Relaxed structures: MgGeN2

Films of MgGeN2 with (11-20) faces were cut to different thicknesses. Each has the bulk's composition, and bare surfaces. Indices refer to the conventional cell of the ordered crystal (P3m1). The in-plane lattice was held at the bulk's, and all atoms relaxed.

The (11-20) surface of MgGeN2 (P3m1), 4.8 Å film, relaxed in PBEsol (GPAW):
12
Lattice="5.3826 0 0 0 5.5652 0 0 0 16.2091" pbc="T T F"
N 4.585 2.844 6.338
Mg 0.011 0.995 6.511
N 2.04 0.954 6.595
Ge 2.892 2.566 6.693
Ge 2.77 0.017 8.105
N 4.592 0.05 8.105
N 2.086 3.733 8.105
Mg 5.3 3.741 8.105
Ge 2.892 2.566 9.516
N 2.04 0.954 9.614
Mg 0.011 0.995 9.698
N 4.585 2.844 9.872

The (11-20) surface of MgGeN2 (P3m1), 6.4 Å film, relaxed in PBEsol (GPAW):
16
Lattice="5.3826 0 0 0 5.5652 0 0 0 17.8136" pbc="T T F"
N 4.58 2.829 6.276
Mg 5.38 1 6.511
N 2 1 6.713
Ge 2.919 2.584 6.763
Mg 5.326 3.705 8.025
N 4.605 0.022 8.075
N 2.1 3.716 8.081
Ge 2.801 5.549 8.051
N 2.1 0.933 9.732
N 4.605 2.805 9.738
Mg 5.326 0.922 9.789
Ge 2.801 2.767 9.762
N 2 3.783 11.1
Ge 2.919 5.367 11.051
Mg 5.38 3.783 11.302
N 4.58 0.047 11.538

The (11-20) surface of MgGeN2 (P3m1), 8.0 Å film, relaxed in PBEsol (GPAW):
20
Lattice="5.3826 0 0 0 5.5652 0 0 0 19.4182" pbc="T T F"
N 4.562 2.84 6.251
Mg 5.375 1.006 6.463
N 1.988 1.005 6.725
Ge 2.915 2.573 6.769
N 4.609 0.017 8.006
Mg 5.322 3.71 8
Ge 2.809 0.003 8.088
N 2.098 3.722 8.132
N 2.133 0.893 9.709
Mg 5.333 0.894 9.709
Ge 2.829 2.76 9.709
N 4.627 2.804 9.709
Ge 2.809 0.003 11.331
N 2.098 3.722 11.286
N 4.609 0.017 11.412
Mg 5.322 3.71 11.418
Ge 2.915 2.573 12.649
N 1.988 1.005 12.693
Mg 5.375 1.006 12.955
N 4.562 2.84 13.167

The (11-20) surface of MgGeN2 (P3m1), 9.6 Å film, relaxed in PBEsol (GPAW):
24
Lattice="5.3826 0 0 0 5.5652 0 0 0 21.0227" pbc="T T F"
N 4.545 2.841 6.221
Mg 5.36 1.014 6.457
N 1.963 1.026 6.779
Ge 2.912 2.584 6.788
N 4.599 0.011 7.992
Mg 5.329 3.709 7.962
N 2.097 3.727 8.141
Ge 2.804 5.562 8.098
N 4.642 2.787 9.643
Mg 5.339 0.89 9.682
Ge 2.851 2.769 9.736
N 2.127 0.906 9.755
N 2.127 3.688 11.267
Mg 5.339 3.673 11.341
Ge 2.851 5.551 11.287
N 4.642 0.004 11.38
N 2.097 0.945 12.881
Ge 2.804 2.779 12.924
N 4.599 2.794 13.031
Mg 5.329 0.927 13.06
N 1.963 3.808 14.244
Ge 2.912 5.367 14.235
Mg 5.36 3.797 14.566
N 4.545 0.058 14.802
